Relaxed structures: Cd4SnTe5

In Cd4SnTe5, every Cd atom was replaced by Mg, Zn, Ge or Pb. Each began in the structure of Cd4SnTe5, and the atoms and the lattice relaxed within its symmetry.

Cd4SnTe5 (Imm2), relaxed in r2SCAN (VASP):
{"group": "Imm2", "cell": {"a": 4.638, "b": 24.288, "c": 6.611}, "sites": [["Cd", "4d", 0, 0.2065, 0.0086], ["Cd", "4d", 0, 0.3941, 0.9989], ["Sn", "2a", 0, 0, 0.0034], ["Te", "2b", 0, 0.5, 0.2035], ["Te", "4d", 0, 0.1106, 0.2537], ["Te", "4d", 0, 0.3009, 0.2603]]}

Cd4SnTe5 (Imm2), relaxed in PBEsol (VASP):
{"group": "Imm2", "cell": {"a": 4.6, "b": 23.975, "c": 6.564}, "sites": [["Cd", "4d", 0, 0.2063, 0.9921], ["Cd", "4d", 0, 0.3942, 0.0008], ["Sn", "2a", 0, 0, 0.9968], ["Te", "2b", 0, 0.5, 0.7968], ["Te", "4d", 0, 0.1103, 0.7458], ["Te", "4d", 0, 0.3009, 0.7395]]}

Mg4SnTe5 (Imm2), relaxed in PBEsol (VASP):
{"group": "Imm2", "cell": {"a": 4.563, "b": 23.824, "c": 6.502}, "sites": [["Mg", "4d", 0, 0.2061, 0.9937], ["Mg", "4d", 0, 0.394, 0.0002], ["Sn", "2a", 0, 0, 0.9939], ["Te", "2b", 0, 0.5, 0.8017], ["Te", "4d", 0, 0.1116, 0.7432], ["Te", "4d", 0, 0.3007, 0.7402]]}

Zn4SnTe5 (Imm2), relaxed in PBEsol (VASP):
{"group": "Imm2", "cell": {"a": 4.309, "b": 23.095, "c": 6.142}, "sites": [["Sn", "2a", 0, 0, 0.9882], ["Te", "2b", 0, 0.5, 0.8278], ["Te", "4d", 0, 0.1179, 0.7395], ["Te", "4d", 0, 0.3007, 0.7359], ["Zn", "4d", 0, 0.2096, 0.9912], ["Zn", "4d", 0, 0.391, 0.0004]]}

Pb4SnTe5 (Imm2), held on the lattice of Cd4SnTe5, relaxed in r2SCAN (VASP):
{"group": "Imm2", "cell": {"a": 4.639, "b": 24.287, "c": 6.61}, "sites": [["Pb", "4d", 0, 0.2819, 0.2825], ["Pb", "4d", 0, 0.4154, 0.9518], ["Sn", "2a", 0, 0, 0.7749], ["Te", "2b", 0, 0.5, 0.5498], ["Te", "4d", 0, 0.1258, 0.7276], ["Te", "4d", 0, 0.305, 0.7507]]}

Pb4SnTe5 (Imm2), held on the lattice of Cd4SnTe5, relaxed in PBEsol (VASP):
{"group": "Imm2", "cell": {"a": 4.602, "b": 23.982, "c": 6.56}, "sites": [["Pb", "4d", 0, 0.2811, 0.7224], ["Pb", "4d", 0, 0.418, 0.0432], ["Sn", "2a", 0, 0, 0.2273], ["Te", "2b", 0, 0.5, 0.4475], ["Te", "4d", 0, 0.1265, 0.2731], ["Te", "4d", 0, 0.3062, 0.2489]]}
